Computed properties of Zr2TiN2 (C2/m)

The starting structure is a calculated one from the Alexandria database (agm005817643).

Our DFT code relaxed the cell in r2SCAN, with our DFT code's soft PAW datasets, plane waves to 500 eV, Gaussian smearing of 0.1 eV. That geometry also served for the hybrid HSE06 (our DFT code). A copy was also relaxed with PBEsol (our DFT code) and the machine-learned potential PET-OMAD-S.

Computing times, on virtual CPUs of a shared AMD EPYC server
Method | k-points | One run
r2SCAN (our DFT code) | 8×8×6 | 85 s on 1 CPU
r2SCAN (VASP) | 8×8×6 | not given
PBEsol (our DFT code) | 8×8×6 | 56 s on 1 CPU
r2SCAN+SOC (our DFT code) | 8×8×6 | 99 s on 2 CPUs
HSE06 (our DFT code) | 8×8×6 | 62 s on 8 CPUs
HISS (our DFT code) | 8×8×6 | 51 s on 8 CPUs
PET-OMAD-S | n/a | under 1 s on 1 CPU
One run is the wall time to compute the 10-atom cell from scratch, at fixed geometry with those k-points, plus any analysis of its bands, orbitals and charges, which differs between methods.

HSE06 tends to make a metal's bands too wide and its moments too large, so a GGA is often nearer to measurement. The density of states is a broadened average over interpolated bands, and can be 20% or more from the value at the Fermi level itself.

Property | Method and value
Formation energy (eV/atom) | r2SCAN gives −1.647, PBEsol gives −1.634, PET-OMAD-S gives −1.682
Volume per atom (Å³) | r2SCAN gives 13.49, PBEsol gives 13.21, PET-OMAD-S gives 13.20
Bulk modulus (GPa) | PBEsol gives 205, PET-OMAD-S gives 186
Density of states at E_F (states/eV per atom) | r2SCAN gives 0.39, HSE06 gives 0.27, PBEsol gives 0.44
Shear modulus (GPa) | PBEsol gives 118, PET-OMAD-S gives 110
Debye temperature from elasticity (K) | PBEsol gives 597, PET-OMAD-S gives 576
Highest phonon at Γ (cm⁻¹) | PBEsol gives 597, PET-OMAD-S gives 592

It has no band gap in r2SCAN, and the states at the Fermi level are mainly Zr d and Ti d. It has none in HSE06 or HISS either.

At 0 K, PBEsol finds no imaginary vibration at the zone centre.

Monoclinic, C2/m (No. 12), with a = 10.165 Å, b = 4.682 Å, c = 6.214 Å, β = 114.2°
N 4i (0.1719, 0, 0.089), 4i (0.5059, 0, 0.258)
Ti 4i (0.3528, 0, 0.396)
Zr 4i (0.0177, 0, 0.263), 4i (0.6730, 0, 0.103)